Relaxed structures: LaY4Ag

In LaY4Ag, one Ag atom in 4 was replaced by Cu, Pd or Cd. All runs used one cell of 24 atoms, in which the atoms and the lattice relaxed.

LaY4Ag (P4/mmm), relaxed in r2SCAN:
{"group": "P4/mmm", "cell": {"a": 3.635, "c": 14.053}, "sites": [["Ag", "1d", 0.5, 0.5, 0.5], ["La", "1a", 0, 0, 0], ["Y", "2g", 0, 0, 0.3714], ["Y", "2h", 0.5, 0.5, 0.1862]]}

LaY4Ag (P4/mmm), relaxed in PBEsol:
{"group": "P4/mmm", "cell": {"a": 3.587, "c": 13.513}, "sites": [["Ag", "1d", 0.5, 0.5, 0.5], ["La", "1a", 0, 0, 0], ["Y", "2g", 0, 0, 0.3682], ["Y", "2h", 0.5, 0.5, 0.1839]]}

LaY4Ag (P4/mmm), relaxed in r2SCAN+rVV10:
{"group": "P4/mmm", "cell": {"a": 3.629, "c": 13.828}, "sites": [["Ag", "1d", 0.5, 0.5, 0.5], ["La", "1a", 0, 0, 0], ["Y", "2g", 0, 0, 0.3706], ["Y", "2h", 0.5, 0.5, 0.1848]]}

LaY4Ag (P4/mmm), relaxed in HSE06:
{"group": "P4/mmm", "cell": {"a": 3.601, "c": 14.661}, "sites": [["Ag", "1d", 0.5, 0.5, 0.5], ["La", "1a", 0, 0, 0], ["Y", "2g", 0, 0, 0.3739], ["Y", "2h", 0.5, 0.5, 0.1873]]}

LaY4Ag (P4/mmm), relaxed in HSE12s:
{"group": "P4/mmm", "cell": {"a": 3.617, "c": 14.678}, "sites": [["Ag", "1d", 0.5, 0.5, 0.5], ["La", "1a", 0, 0, 0], ["Y", "2g", 0, 0, 0.3736], ["Y", "2h", 0.5, 0.5, 0.1879]]}

Cu substituting for Ag in LaY4Ag (P4/mmm), 1 in 4, relaxed in r2SCAN:
{"group": "I4/mmm", "cell": {"a": 7.193, "c": 28.578}, "sites": [["Ag", "2a", 0, 0, 0], ["Ag", "4c", 0, 0.5, 0], ["Cu", "2b", 0, 0, 0.5], ["La", "8f", 0.25, 0.25, 0.25], ["Y", "4e", 0, 0, 0.155], ["Y", "4e", 0, 0, 0.3437], ["Y", "8g", 0, 0.5, 0.1558], ["Y", "16m", 0.2455, 0.2455, 0.4376]]}

Cu substituting for Ag in LaY4Ag (P4/mmm), 1 in 4, relaxed in PBEsol:
{"group": "I4/mmm", "cell": {"a": 7.16, "c": 26.894}, "sites": [["Ag", "2a", 0, 0, 0], ["Ag", "4c", 0, 0.5, 0], ["Cu", "2b", 0, 0, 0.5], ["La", "8f", 0.25, 0.25, 0.25], ["Y", "4e", 0, 0, 0.1564], ["Y", "4e", 0, 0, 0.3418], ["Y", "8g", 0, 0.5, 0.1574], ["Y", "16m", 0.2451, 0.2451, 0.4355]]}

Cu substituting for Ag in LaY4Ag (P4/mmm), 1 in 4, relaxed in HSE06:
{"group": "I4/mmm", "cell": {"a": 7.177, "c": 29.278}, "sites": [["Ag", "2a", 0, 0, 0], ["Ag", "4c", 0, 0.5, 0], ["Cu", "2b", 0, 0, 0.5], ["La", "8f", 0.25, 0.25, 0.25], ["Y", "4e", 0, 0, 0.1557], ["Y", "4e", 0, 0, 0.3439], ["Y", "8g", 0, 0.5, 0.1559], ["Y", "16m", 0.2465, 0.2465, 0.4381]]}

Pd substituting for Ag in LaY4Ag (P4/mmm), 1 in 4, relaxed in r2SCAN:
{"group": "I4/mmm", "cell": {"a": 7.33, "c": 27.306}, "sites": [["Ag", "2a", 0, 0, 0], ["Ag", "4c", 0, 0.5, 0], ["La", "8f", 0.25, 0.25, 0.25], ["Pd", "2b", 0, 0, 0.5], ["Y", "4e", 0, 0, 0.156], ["Y", "4e", 0, 0, 0.3434], ["Y", "8g", 0, 0.5, 0.156], ["Y", "16m", 0.2453, 0.2453, 0.437]]}

Pd substituting for Ag in LaY4Ag (P4/mmm), 1 in 4, relaxed in PBEsol:
{"group": "I4/mmm", "cell": {"a": 7.203, "c": 26.589}, "sites": [["Ag", "2a", 0, 0, 0], ["Ag", "4c", 0, 0.5, 0], ["La", "8f", 0.25, 0.25, 0.25], ["Pd", "2b", 0, 0, 0.5], ["Y", "4e", 0, 0, 0.1571], ["Y", "4e", 0, 0, 0.3426], ["Y", "8g", 0, 0.5, 0.157], ["Y", "16m", 0.2456, 0.2456, 0.4357]]}

Pd substituting for Ag in LaY4Ag (P4/mmm), 1 in 4, relaxed in HSE06:
{"group": "I4/mmm", "cell": {"a": 7.353, "c": 27.598}, "sites": [["Ag", "2a", 0, 0, 0], ["Ag", "4c", 0, 0.5, 0], ["La", "8f", 0.25, 0.25, 0.25], ["Pd", "2b", 0, 0, 0.5], ["Y", "4e", 0, 0, 0.1554], ["Y", "4e", 0, 0, 0.3439], ["Y", "8g", 0, 0.5, 0.1554], ["Y", "16m", 0.2448, 0.2448, 0.4374]]}

Cd substituting for Ag in LaY4Ag (P4/mmm), 1 in 4, relaxed in r2SCAN:
{"group": "I4/mmm", "cell": {"a": 7.274, "c": 28.236}, "sites": [["Ag", "2a", 0, 0, 0], ["Ag", "4c", 0, 0.5, 0], ["Cd", "2b", 0, 0, 0.5], ["La", "8f", 0.25, 0.25, 0.25], ["Y", "4e", 0, 0, 0.1579], ["Y", "4e", 0, 0, 0.3435], ["Y", "8g", 0, 0.5, 0.1578], ["Y", "16m", 0.2474, 0.2474, 0.0655]]}

Cd substituting for Ag in LaY4Ag (P4/mmm), 1 in 4, relaxed in PBEsol:
{"group": "I4/mmm", "cell": {"a": 7.157, "c": 27.335}, "sites": [["Ag", "2a", 0, 0, 0], ["Ag", "4c", 0, 0.5, 0], ["Cd", "2b", 0, 0, 0.5], ["La", "8f", 0.25, 0.25, 0.25], ["Y", "4e", 0, 0, 0.159], ["Y", "4e", 0, 0, 0.3422], ["Y", "8g", 0, 0.5, 0.1588], ["Y", "16m", 0.2474, 0.2474, 0.0673]]}

Cd substituting for Ag in LaY4Ag (P4/mmm), 1 in 4, relaxed in r2SCAN+rVV10:
{"group": "I4/mmm", "cell": {"a": 7.242, "c": 28.005}, "sites": [["Ag", "2a", 0, 0, 0], ["Ag", "4c", 0, 0.5, 0], ["Cd", "2b", 0, 0, 0.5], ["La", "8f", 0.25, 0.25, 0.25], ["Y", "4e", 0, 0, 0.1583], ["Y", "4e", 0, 0, 0.3431], ["Y", "8g", 0, 0.5, 0.1581], ["Y", "16m", 0.2474, 0.2474, 0.0657]]}

Cd substituting for Ag in LaY4Ag (P4/mmm), 1 in 4, relaxed in HSE06:
{"group": "I4/mmm", "cell": {"a": 7.233, "c": 29.234}, "sites": [["Ag", "2a", 0, 0, 0], ["Ag", "4c", 0, 0.5, 0], ["Cd", "2b", 0, 0, 0.5], ["La", "8f", 0.25, 0.25, 0.25], ["Y", "4e", 0, 0, 0.1572], ["Y", "4e", 0, 0, 0.3445], ["Y", "8g", 0, 0.5, 0.1571], ["Y", "16m", 0.2473, 0.2473, 0.0643]]}

Cd substituting for Ag in LaY4Ag (P4/mmm), 1 in 4, relaxed in HSE12s:
{"group": "I4/mmm", "cell": {"a": 7.263, "c": 29.274}, "sites": [["Ag", "2a", 0, 0, 0], ["Ag", "4c", 0, 0.5, 0], ["Cd", "2b", 0, 0, 0.5], ["La", "8f", 0.25, 0.25, 0.25], ["Y", "4e", 0, 0, 0.1568], ["Y", "4e", 0, 0, 0.3447], ["Y", "8g", 0, 0.5, 0.1568], ["Y", "16m", 0.2474, 0.2474, 0.0643]]}
